Ho2TbCo9Sn6 (P-62m)

The starting structure is that of TbNi3Sn2 (P-62m), with the Tb on one of its sites replaced by Ho, and Ni replaced by Co.

Method
VASP relaxed the atoms and the lattice in PBE, with PBE PAW potentials (Co, Sn_d, Tb_3, Ho_3), a 520 eV cutoff, Gaussian smearing of 0.1 eV and 3×3×6 k-points along the computed cell's own vectors. The spins are collinear and spin–orbit coupling is left out, so no moment has an orbital part. An atom's moment is the part within a sphere round it, so the atoms' moments needn't add up to the cell's. In a test, such moments on V to Ni lay typically 0.2 to 0.4 μB from measured ordered moments. In a test, a search of spin orders like the one below ended with antiparallel spins for three in four known antiferromagnets, and with parallel ones for seven in eight ferromagnets.

Computing times, on virtual CPUs of a shared server
Method | k-points | Work | Runs | Total CPU time
PBE (VASP) | 3×3×6 | 1 cell of 18 atoms, relaxed | 8 | 5.8 h
A total includes any relaxation, mostly from another method's geometry, and further runs for band edges, spin states, other properties or references, whose cells and meshes can differ.

The 4f electrons of Tb are frozen in the core, as in Tb³⁺, so no computed moment includes theirs. By Hund's rules the free ion has 9 μB, from spin and orbit together, and a crystal's field can lower that. The 4f electrons of Ho are frozen in the core, as in Ho³⁺, so no computed moment includes theirs. By Hund's rules the free ion has 10 μB, from spin and orbit together, and a crystal's field can lower that. The PBE formation energy is against the pure elements, each relaxed by the same method, and has no fitted corrections. In a test on known compounds, such values lay typically 0.05 eV per atom from measured enthalpies, and over 0.18 in one case of ten. It doesn't show whether the crystal is stable against other compounds.

Results
Property | Method and value
Net spin moment of the 18-atom cell, without the 4f electrons of Tb and Ho | PBE gives 0.95 μB
Formation energy | PBE gives −0.213 eV/atom
Volume | PBE gives 17.25 Å³ per atom

In PBE the state given has antiparallel spins that don't cancel, and no gap or one of under 0.1 eV. Its spins started with sizes of 2.5 μB on Co. The crystal was first relaxed from a start with parallel spins, and two other patterns of signs were then tried at that geometry. The lower lay 5 meV per atom of Co below the first state, so it was relaxed in its turn and is the one given. The first had parallel spins, with a net moment of 6.54 μB for this cell. So small a difference leaves the true order open. The relaxation kept the symmetry of the atoms and their starting spins. Any distortions of under 0.02 Å were then averaged out.

Structure
The crystal is hexagonal (P-62m). Its 18-atom cell in JSON:
{"lattice_angstrom": [[9.1634, 0.0, 0.0], [-4.5817, 7.9357, 0.0], [0.0, 0.0, 4.27]], "species": ["Co", "Co", "Co", "Co", "Co", "Co", "Co", "Co", "Co", "Sn", "Sn", "Sn", "Sn", "Sn", "Sn", "Tb", "Ho", "Ho"], "fractional": [[0.1838, 0.824, 0.0], [0.176, 0.3597, 0.0], [0.6403, 0.8162, 0.0], [0.824, 0.1838, 0.0], [0.3597, 0.176, 0.0], [0.8162, 0.6403, 0.0], [0.3031, 0.3031, 0.5], [0.6969, 0.0, 0.5], [0.0, 0.6969, 0.5], [0.744, 0.744, 0.5], [0.256, 0.0, 0.5], [0.0, 0.256, 0.5], [0.4886, 0.4886, 0.0], [0.5114, 0.0, 0.0], [0.0, 0.5114, 0.0], [0.0, 0.0, 0.0], [0.3333, 0.6667, 0.5], [0.6667, 0.3333, 0.5]]}

Spin moments in μB, without the 4f electrons of Tb and Ho, in the same order of atoms:
PBE: 0.28 0.38 −0.42 −0.42 0.28 0.38 0.74 −0.93 0.74 0.00 −0.02 0.00 −0.01 0.01 −0.01 0.00 −0.01 −0.01